Relaxed structures: La2PtCu3

In La2PtCu3, one Pt atom in 6 was replaced by Ag or Au. All runs used one cell of 36 atoms, in which the atoms and the lattice relaxed.

La2PtCu3 (Fmmm), relaxed in r2SCAN:
{"group": "Fmmm", "cell": {"a": 7.778, "b": 8.702, "c": 14.942}, "sites": [["Cu", "8i", 0, 0, 0.3376], ["Cu", "16m", 0, 0.2427, 0.4185], ["La", "8f", 0.25, 0.25, 0.25], ["La", "8g", 0.2467, 0, 0], ["Pt", "8i", 0, 0, 0.166]]}

La2PtCu3 (Fmmm), relaxed in PBEsol:
{"group": "Fmmm", "cell": {"a": 7.592, "b": 8.641, "c": 14.852}, "sites": [["Cu", "8i", 0, 0, 0.3374], ["Cu", "16m", 0, 0.2428, 0.4185], ["La", "8f", 0.25, 0.25, 0.25], ["La", "8g", 0.2469, 0, 0], ["Pt", "8i", 0, 0, 0.1659]]}

La2PtCu3 (Fmmm), relaxed in HSE06:
{"group": "Fmmm", "cell": {"a": 7.725, "b": 8.85, "c": 15.045}, "sites": [["Cu", "8i", 0, 0, 0.3365], ["Cu", "16m", 0, 0.2428, 0.4179], ["La", "8f", 0.25, 0.25, 0.25], ["La", "8g", 0.2441, 0, 0], ["Pt", "8i", 0, 0, 0.1646]]}

La2PtCu3 (Fmmm), relaxed in HISS:
{"group": "Fmmm", "cell": {"a": 7.742, "b": 8.879, "c": 15.051}, "sites": [["Cu", "8i", 0, 0, 0.3363], ["Cu", "16m", 0, 0.2429, 0.4178], ["La", "8f", 0.25, 0.25, 0.25], ["La", "8g", 0.2436, 0, 0], ["Pt", "8i", 0, 0, 0.1643]]}

Ag substituting for Pt in La2PtCu3 (Fmmm), 1 in 6, relaxed in r2SCAN:
{"group": "Fmm2", "cell": {"a": 8.701, "b": 23.331, "c": 15.03}, "sites": [["Ag", "4a", 0, 0, 0.1669], ["Cu", "4a", 0, 0, 0.6709], ["Cu", "4a", 0, 0, 0.9942], ["Cu", "8c", 0, 0.1638, 0.1706], ["Cu", "8c", 0, 0.1693, 0.4951], ["Cu", "8d", 0.2407, 0, 0.7533], ["Cu", "8d", 0.2441, 0, 0.9153], ["Cu", "16e", 0.2425, 0.1658, 0.2518], ["Cu", "16e", 0.2434, 0.168, 0.4144], ["La", "8b", 0.25, 0.25, 0.0837], ["La", "8c", 0, 0.0843, 0.3387], ["La", "8c", 0, 0.0851, 0.8343], ["La", "8c", 0, 0.2486, 0.8315], ["La", "16e", 0.2431, 0.0852, 0.5812], ["Pt", "4a", 0, 0, 0.5004], ["Pt", "8c", 0, 0.1665, 0.6666], ["Pt", "8c", 0, 0.1667, 0.9999]]}

Ag substituting for Pt in La2PtCu3 (Fmmm), 1 in 6, relaxed in PBEsol:
{"group": "Fmm2", "cell": {"a": 8.643, "b": 22.744, "c": 14.937}, "sites": [["Ag", "4a", 0, 0, 0.1671], ["Cu", "4a", 0, 0, 0.6709], ["Cu", "4a", 0, 0, 0.9949], ["Cu", "8c", 0, 0.1633, 0.1705], ["Cu", "8c", 0, 0.17, 0.4953], ["Cu", "8d", 0.2415, 0, 0.7529], ["Cu", "8d", 0.2439, 0, 0.9151], ["Cu", "16e", 0.2426, 0.1653, 0.2519], ["Cu", "16e", 0.2436, 0.1685, 0.4145], ["La", "8b", 0.25, 0.25, 0.0843], ["La", "8c", 0, 0.0842, 0.339], ["La", "8c", 0, 0.0849, 0.8345], ["La", "8c", 0, 0.2487, 0.8309], ["La", "16e", 0.2431, 0.085, 0.5809], ["Pt", "4a", 0, 0, 0.5003], ["Pt", "8c", 0, 0.1663, 0.6667], ["Pt", "8c", 0, 0.1669, 0.9998]]}

Ag substituting for Pt in La2PtCu3 (Fmmm), 1 in 6, relaxed in HSE06:
{"group": "Fmm2", "cell": {"a": 8.832, "b": 23.149, "c": 15.192}, "sites": [["Ag", "4a", 0, 0, 0.1675], ["Cu", "4a", 0, 0, 0.6705], ["Cu", "4a", 0, 0, 0.9954], ["Cu", "8c", 0, 0.163, 0.1693], ["Cu", "8c", 0, 0.1705, 0.4959], ["Cu", "8d", 0.2417, 0, 0.7531], ["Cu", "8d", 0.2446, 0, 0.9159], ["Cu", "16e", 0.243, 0.1653, 0.2512], ["Cu", "16e", 0.244, 0.1687, 0.4147], ["La", "8b", 0.25, 0.25, 0.0839], ["La", "8c", 0, 0.0841, 0.3404], ["La", "8c", 0, 0.0859, 0.8351], ["La", "8c", 0, 0.2479, 0.8303], ["La", "16e", 0.2414, 0.0855, 0.5809], ["Pt", "4a", 0, 0, 0.5], ["Pt", "8c", 0, 0.1664, 0.6671], ["Pt", "8c", 0, 0.1669, 0.9987]]}

Ag substituting for Pt in La2PtCu3 (Fmmm), 1 in 6, relaxed in HISS:
{"group": "Fmm2", "cell": {"a": 8.855, "b": 23.21, "c": 15.21}, "sites": [["Ag", "4a", 0, 0, 0.1676], ["Cu", "4a", 0, 0, 0.6703], ["Cu", "4a", 0, 0, 0.9954], ["Cu", "8c", 0, 0.163, 0.1691], ["Cu", "8c", 0, 0.1706, 0.4961], ["Cu", "8d", 0.2416, 0, 0.7531], ["Cu", "8d", 0.2448, 0, 0.9161], ["Cu", "16e", 0.2431, 0.1653, 0.2511], ["Cu", "16e", 0.2441, 0.1688, 0.4148], ["La", "8b", 0.25, 0.25, 0.0838], ["La", "8c", 0, 0.084, 0.3405], ["La", "8c", 0, 0.0861, 0.8352], ["La", "8c", 0, 0.2478, 0.8302], ["La", "16e", 0.2413, 0.0856, 0.5809], ["Pt", "4a", 0, 0, 0.4999], ["Pt", "8c", 0, 0.1664, 0.6672], ["Pt", "8c", 0, 0.167, 0.9985]]}

Au substituting for Pt in La2PtCu3 (Fmmm), 1 in 6, relaxed in r2SCAN:
{"group": "Fmm2", "cell": {"a": 8.697, "b": 23.338, "c": 15.013}, "sites": [["Au", "4a", 0, 0, 0.1667], ["Cu", "4a", 0, 0, 0.6709], ["Cu", "4a", 0, 0, 0.994], ["Cu", "8c", 0, 0.165, 0.1708], ["Cu", "8c", 0, 0.1685, 0.4953], ["Cu", "8d", 0.2407, 0, 0.7531], ["Cu", "8d", 0.2438, 0, 0.915], ["Cu", "16e", 0.2427, 0.1661, 0.2519], ["Cu", "16e", 0.2433, 0.1676, 0.4145], ["La", "8b", 0.25, 0.25, 0.0836], ["La", "8c", 0, 0.0837, 0.3372], ["La", "8c", 0, 0.0847, 0.8339], ["La", "8c", 0, 0.2487, 0.8322], ["La", "16e", 0.2451, 0.0846, 0.5818], ["Pt", "4a", 0, 0, 0.5001], ["Pt", "8c", 0, 0.1666, 0.6667], ["Pt", "8c", 0, 0.1666, 0.9999]]}

Au substituting for Pt in La2PtCu3 (Fmmm), 1 in 6, relaxed in PBEsol:
{"group": "Fmm2", "cell": {"a": 8.643, "b": 22.761, "c": 14.918}, "sites": [["Au", "4a", 0, 0, 0.1669], ["Cu", "4a", 0, 0, 0.6709], ["Cu", "4a", 0, 0, 0.9945], ["Cu", "8c", 0, 0.1647, 0.1707], ["Cu", "8c", 0, 0.1691, 0.4955], ["Cu", "8d", 0.2412, 0, 0.7529], ["Cu", "8d", 0.2437, 0, 0.9149], ["Cu", "16e", 0.2427, 0.1658, 0.2519], ["Cu", "16e", 0.2434, 0.168, 0.4146], ["La", "8b", 0.25, 0.25, 0.084], ["La", "8c", 0, 0.0837, 0.3375], ["La", "8c", 0, 0.0846, 0.834], ["La", "8c", 0, 0.2487, 0.8318], ["La", "16e", 0.2451, 0.0845, 0.5816], ["Pt", "4a", 0, 0, 0.5], ["Pt", "8c", 0, 0.1664, 0.6668], ["Pt", "8c", 0, 0.1668, 0.9998]]}

Au substituting for Pt in La2PtCu3 (Fmmm), 1 in 6, relaxed in HSE06:
{"group": "Fmm2", "cell": {"a": 8.832, "b": 23.153, "c": 15.159}, "sites": [["Au", "4a", 0, 0, 0.1674], ["Cu", "4a", 0, 0, 0.6703], ["Cu", "4a", 0, 0, 0.9953], ["Cu", "8c", 0, 0.1645, 0.1696], ["Cu", "8c", 0, 0.1693, 0.4963], ["Cu", "8d", 0.2419, 0, 0.7525], ["Cu", "8d", 0.244, 0, 0.9155], ["Cu", "16e", 0.243, 0.1658, 0.2513], ["Cu", "16e", 0.2437, 0.168, 0.415], ["La", "8b", 0.25, 0.25, 0.0838], ["La", "8c", 0, 0.0831, 0.3383], ["La", "8c", 0, 0.0855, 0.8343], ["La", "8c", 0, 0.2478, 0.8315], ["La", "16e", 0.2442, 0.0847, 0.5816], ["Pt", "4a", 0, 0, 0.4993], ["Pt", "8c", 0, 0.1665, 0.6675], ["Pt", "8c", 0, 0.1668, 0.9987]]}

Au substituting for Pt in La2PtCu3 (Fmmm), 1 in 6, relaxed in HISS:
{"group": "Fmm2", "cell": {"a": 8.856, "b": 23.211, "c": 15.173}, "sites": [["Au", "4a", 0, 0, 0.1675], ["Cu", "4a", 0, 0, 0.6701], ["Cu", "4a", 0, 0, 0.9955], ["Cu", "8c", 0, 0.1645, 0.1694], ["Cu", "8c", 0, 0.1693, 0.4965], ["Cu", "8d", 0.242, 0, 0.7524], ["Cu", "8d", 0.2441, 0, 0.9157], ["Cu", "16e", 0.2431, 0.1659, 0.2512], ["Cu", "16e", 0.2438, 0.1681, 0.4151], ["La", "8b", 0.25, 0.25, 0.0838], ["La", "8c", 0, 0.083, 0.3383], ["La", "8c", 0, 0.0856, 0.8343], ["La", "8c", 0, 0.2477, 0.8315], ["La", "16e", 0.2442, 0.0847, 0.5816], ["Pt", "4a", 0, 0, 0.4991], ["Pt", "8c", 0, 0.1665, 0.6677], ["Pt", "8c", 0, 0.1668, 0.9984]]}
